Relaxed structures: EuIn2Ir4Ge4

Films of EuIn2Ir4Ge4 were cut with (001) or (100) faces. Each has the bulk's composition, and bare surfaces. The in-plane lattice was held at the bulk's, and all atoms relaxed.

EuIn2Ir4Ge4 (I-42m), spin-polarized, relaxed in PBEsol:
{"group": "I-42m", "cell": {"a": 6.901, "c": 8.702}, "sites": [["Eu", "2a", 0, 0, 0], ["Ge", "8i", 0.1817, 0.1817, 0.6949], ["In", "4c", 0, 0.5, 0], ["Ir", "8i", 0.1595, 0.1595, 0.3995]]}

EuIn2Ir4Ge4 (I-42m), spin-polarized, relaxed in r2SCAN:
{"group": "I-42m", "cell": {"a": 6.942, "c": 8.711}, "sites": [["Eu", "2a", 0, 0, 0], ["Ge", "8i", 0.1815, 0.1815, 0.6939], ["In", "4c", 0, 0.5, 0], ["Ir", "8i", 0.1593, 0.1593, 0.3979]]}

The (001) surface of EuIn2Ir4Ge4 (I-42m), 8.7 Å film, spin-polarized, relaxed in PBEsol:
22
Lattice="6.9012 0 0 0 6.9012 0 0 0 20.7427" pbc="T T F"
Ge 5.914 0.987 6.407
Ge 0.987 5.914 6.407
Ir 1.264 1.264 7.522
Ir 5.637 5.637 7.522
In 3.451 0 7.932
In 0 3.451 7.932
Eu 3.451 3.451 8.156
Ir 5.848 1.053 9.055
Ir 1.053 5.848 9.055
Ge 1.288 1.288 9.93
Ge 5.613 5.613 9.93
Ge 4.739 2.162 10.813
Ge 2.162 4.739 10.813
Ir 2.398 2.398 11.687
Ir 4.504 4.504 11.687
Eu 0 0 12.587
In 3.451 0 12.811
In 0 3.451 12.811
Ir 4.715 2.187 13.221
Ir 2.187 4.715 13.221
Ge 2.463 2.463 14.336
Ge 4.438 4.438 14.336

The (001) surface of EuIn2Ir4Ge4 (I-42m), 8.7 Å film, spin-polarized, relaxed in r2SCAN:
22
Lattice="6.9409 0 0 0 6.9409 0 0 0 20.7427" pbc="T T F"
Ge 5.967 0.974 6.411
Ge 0.974 5.967 6.411
Ir 1.273 1.273 7.533
Ir 5.668 5.668 7.533
In 3.47 0 7.894
In 0 3.47 7.894
Eu 3.47 3.47 8.093
Ir 5.882 1.059 9.07
Ir 1.059 5.882 9.07
Ge 1.287 1.287 9.933
Ge 5.654 5.654 9.933
Ge 4.757 2.184 10.809
Ge 2.184 4.757 10.809
Ir 2.412 2.412 11.673
Ir 4.529 4.529 11.673
Eu 0 0 12.65
In 3.47 0 12.849
In 0 3.47 12.849
Ir 4.744 2.197 13.21
Ir 2.197 4.744 13.21
Ge 2.496 2.496 14.332
Ge 4.445 4.445 14.332

The (100) surface of EuIn2Ir4Ge4 (I-42m), 10.4 Å film, spin-polarized, relaxed in PBEsol:
33
Lattice="6.9012 0 0 0 8.7016 0 0 0 22.4091" pbc="T T F"
Ge 2.226 1.582 6.445
Ge 4.675 7.119 6.445
Ir 4.511 0.908 6.801
Ir 2.39 7.793 6.801
In 0 0 7.453
In 0 4.351 7.494
Eu 3.451 4.351 7.862
Ir 2.308 0.873 8.88
Ir 4.593 7.828 8.88
Ge 4.727 1.65 9.063
Ge 2.174 7.052 9.063
Ge 1.221 2.676 9.937
Ge 5.68 6.026 9.937
Ir 5.778 3.498 10.088
Ir 1.123 5.203 10.088
Eu 0 0 11.205
In 3.451 0 11.205
In 3.451 4.351 11.205
Ir 1.123 3.498 12.322
Ir 5.778 5.203 12.322
Ge 5.68 2.676 12.472
Ge 1.221 6.026 12.472
Ge 2.174 1.65 13.346
Ge 4.727 7.052 13.346
Ir 4.593 0.873 13.53
Ir 2.308 7.828 13.53
Eu 3.451 4.351 14.547
In 0 4.351 14.915
In 0 0 14.956
Ir 2.39 0.908 15.608
Ir 4.511 7.793 15.608
Ge 4.675 1.582 15.964
Ge 2.226 7.119 15.964

The (100) surface of EuIn2Ir4Ge4 (I-42m), 10.4 Å film, spin-polarized, relaxed in r2SCAN:
33
Lattice="6.9409 0 0 0 8.7129 0 0 0 22.4091" pbc="T T F"
Ge 2.254 1.55 6.411
Ge 4.687 7.163 6.411
Ir 4.545 0.916 6.783
Ir 2.396 7.796 6.783
In 0 0 7.406
In 0 4.356 7.494
Eu 3.47 4.356 7.77
Ir 2.321 0.89 8.862
Ir 4.62 7.823 8.862
Ge 4.75 1.644 9.053
Ge 2.191 7.069 9.053
Ge 1.231 2.693 9.924
Ge 5.71 6.019 9.924
Ir 5.815 3.481 10.092
Ir 1.126 5.232 10.092
Eu 0 0 11.205
In 3.47 0 11.205
In 3.47 4.356 11.205
Ir 1.126 3.481 12.317
Ir 5.815 5.232 12.317
Ge 5.71 2.693 12.485
Ge 1.231 6.019 12.485
Ge 2.191 1.644 13.356
Ge 4.75 7.069 13.356
Ir 4.62 0.89 13.547
Ir 2.321 7.823 13.547
Eu 3.47 4.356 14.639
In 0 4.356 14.915
In 0 0 15.003
Ir 2.396 0.916 15.627
Ir 4.545 7.796 15.627
Ge 4.687 1.55 15.999
Ge 2.254 7.163 15.999
